Relaxed structures: W2S3Se

One point defect at a time was put into W2S3Se: S vacancy (site 3 of 3); W vacancy (site 2 of 3); W vacancy (site 3 of 3). The perfect cell has 36 atoms. Its lattice was held, and the atoms relaxed.

A neutral S vacancy (site 3 of 3) in W2S3Se (P-6m2), 36-atom cell, relaxed in PBE+D3(BJ) (VASP):
{"group": "P31m", "cell": {"a": 5.515, "c": 24.594}, "sites": [["S", "1a", 0, 0, 0.0634], ["S", "1a", 0, 0, 0.4375], ["S", "1a", 0, 0, 0.9362], ["S", "2b", "1/3", "2/3", 0.0634], ["S", "2b", "1/3", "2/3", 0.4373], ["S", "2b", "1/3", "2/3", 0.5639], ["S", "2b", "1/3", "2/3", 0.9362], ["S", "3c", 0, 0.3334, 0.1819], ["S", "3c", 0, 0.3336, 0.8177], ["Se", "3c", 0, 0.3326, 0.6841], ["Se", "3c", 0, 0.3332, 0.3155], ["W", "1a", 0, 0, 0.245], ["W", "1a", 0, 0, 0.7547], ["W", "2b", "1/3", "2/3", 0.245], ["W", "2b", "1/3", "2/3", 0.7546], ["W", "3c", 0, 0.3285, 0.5005], ["W", "3c", 0, "1/3", 0.9998]]}

A neutral W vacancy (site 2 of 3) in W2S3Se (P-6m2), 36-atom cell, relaxed in PBE+D3(BJ) (VASP):
{"group": "P31m", "cell": {"a": 5.515, "c": 24.594}, "sites": [["S", "1a", 0, 0, 0.0629], ["S", "1a", 0, 0, 0.4356], ["S", "1a", 0, 0, 0.5629], ["S", "1a", 0, 0, 0.936], ["S", "2b", "1/3", "2/3", 0.063], ["S", "2b", "1/3", "2/3", 0.4355], ["S", "2b", "1/3", "2/3", 0.5629], ["S", "2b", "1/3", "2/3", 0.9357], ["S", "3c", 0, 0.3333, 0.1806], ["S", "3c", 0, 0.3361, 0.8189], ["Se", "3c", 0, 0.3261, 0.6882], ["Se", "3c", 0, 0.3333, 0.3142], ["W", "1a", 0, 0, 0.2436], ["W", "2b", "1/3", "2/3", 0.2436], ["W", "2b", "1/3", "2/3", 0.7604], ["W", "3c", 0, 0.3337, 0.9994], ["W", "3c", 0, 0.3338, 0.4992]]}

A neutral W vacancy (site 3 of 3) in W2S3Se (P-6m2), 36-atom cell, spin-polarized, relaxed in PBE+D3(BJ) (VASP):
{"group": "P-62m", "cell": {"a": 5.515, "c": 24.594}, "sites": [["S", "2e", 0, 0, 0.1831], ["S", "4h", "1/3", "2/3", 0.183], ["S", "6i", 0, 0.6547, 0.4372], ["S", "6i", 0, 0.6667, 0.0636], ["Se", "2e", 0, 0, 0.3167], ["Se", "4h", "1/3", "2/3", 0.3168], ["W", "1a", 0, 0, 0], ["W", "2c", "1/3", "2/3", 0], ["W", "2d", "1/3", "2/3", 0.5], ["W", "6i", 0, 0.6663, 0.246]]}
